Relaxed structures: NbW2Mo2S10

Sheets with different numbers of layers were taken from layered NbW2Mo2S10, stacked as in the bulk. Each sheet stands free in vacuum, and its atoms and in-plane lattice relaxed.

NbW2Mo2S10 (Cm), relaxed in rVV10:
{"group": "Cm", "cell": {"a": 27.335, "b": 3.257, "c": 6.382, "beta": 99.28}, "sites": [["Mo", "2a", 0.1016, 0.5, 0.2055], ["Mo", "2a", 0.3982, 0, 0.7982], ["Nb", "2a", 0.0011, 0, 0.0042], ["S", "2a", 0.018, 0.5, 0.2988], ["S", "2a", 0.0527, 0.5, 0.8483], ["S", "2a", 0.1171, 0, 0.4932], ["S", "2a", 0.1513, 0, 0.0485], ["S", "2a", 0.2156, 0.5, 0.6902], ["S", "2a", 0.2499, 0.5, 0.2443], ["S", "2a", 0.3146, 0, 0.8867], ["S", "2a", 0.3489, 0, 0.4433], ["S", "2a", 0.4147, 0.5, 0.0866], ["S", "2a", 0.4489, 0.5, 0.6447], ["W", "2a", 0.1998, 0, 0.4014], ["W", "2a", 0.2988, 0.5, 0.5991]]}

A sheet of NbW2Mo2S10 (Cm), 1 layer, relaxed in r2SCAN+D3(BJ):
15
Lattice="3.2135 0 0 -1.6068 13.9372 0 0 0 16.1704" pbc="T T F"
S 1.607 1.001 6.519
S 0 3.757 6.533
S 1.607 6.49 6.528
S 0 9.239 6.538
S 1.607 12.029 6.548
Nb 0 0.04 8.08
Mo 1.607 2.845 8.08
W 0 5.577 8.08
W 1.607 8.326 8.08
Mo 0 11.092 8.08
S 1.607 1.001 9.641
S 0 3.757 9.628
S 1.607 6.49 9.633
S 0 9.239 9.622
S 1.607 12.029 9.612

A sheet of NbW2Mo2S10 (Cm), 1 layer, relaxed in rVV10:
15
Lattice="3.2539 0 0 -1.627 14.1093 0 0 0 16.1704" pbc="T T F"
S 1.627 1.01 6.498
S 0 3.801 6.51
S 1.627 6.57 6.504
S 0 9.357 6.515
S 1.627 12.181 6.525
Nb 0 0.038 8.08
Mo 1.627 2.878 8.08
W 0 5.644 8.08
W 1.627 8.431 8.08
Mo 0 11.234 8.08
S 0 9.357 9.645
S 1.627 12.181 9.636
S 1.627 1.01 9.662
S 0 3.801 9.651
S 1.627 6.57 9.656

A sheet of NbW2Mo2S10 (Cm), 2 layers, relaxed in r2SCAN+D3(BJ):
30
Lattice="3.2133 0 0 -1.6067 13.93 0 0 0 22.2677" pbc="T T F"
S 1.607 0.998 6.539
S 0 3.749 6.557
S 1.607 6.487 6.551
S 0 9.24 6.562
S 1.607 12.024 6.569
Nb 0 0.037 8.103
Mo 1.607 2.839 8.106
W 0 5.572 8.103
W 1.607 8.324 8.104
Mo 0 11.092 8.108
S 0 3.749 9.645
S 1.607 6.486 9.647
S 0 9.239 9.638
S 1.607 12.03 9.634
S 1.607 0.995 9.663
S 1.607 2.859 12.599
S 0 5.611 12.617
S 1.607 8.35 12.61
S 0 11.103 12.615
S 1.607 13.892 12.623
Mo 0 12.954 14.148
Nb 0 1.9 14.154
Mo 1.607 4.702 14.154
W 0 7.436 14.153
W 1.607 10.188 14.151
S 1.607 2.86 15.722
S 0 5.614 15.703
S 1.607 8.352 15.705
S 0 11.103 15.694
S 1.607 13.886 15.688

A sheet of NbW2Mo2S10 (Cm), 2 layers, relaxed in rVV10:
30
Lattice="3.2558 0 0 -1.6279 14.1131 0 0 0 22.2677" pbc="T T F"
S 1.628 1.006 6.493
S 0 3.795 6.51
S 1.628 6.57 6.505
S 0 9.362 6.516
S 1.628 12.182 6.523
Nb 0 0.034 8.079
Mo 1.628 2.873 8.082
W 0 5.642 8.08
W 1.628 8.433 8.081
Mo 0 11.24 8.085
S 0 3.794 9.645
S 1.628 6.569 9.648
S 0 9.362 9.639
S 1.628 12.189 9.635
S 1.628 1.002 9.661
S 1.628 2.894 12.601
S 0 5.684 12.617
S 1.628 8.461 12.609
S 0 11.253 12.613
S 1.628 14.08 12.622
Nb 0 1.925 14.179
Mo 1.628 4.763 14.178
W 0 7.534 14.176
W 1.628 10.326 14.173
Mo 0 13.13 14.171
S 0 5.688 15.75
S 0 11.254 15.739
S 1.628 14.073 15.734
S 1.628 2.897 15.769
S 1.628 8.464 15.751
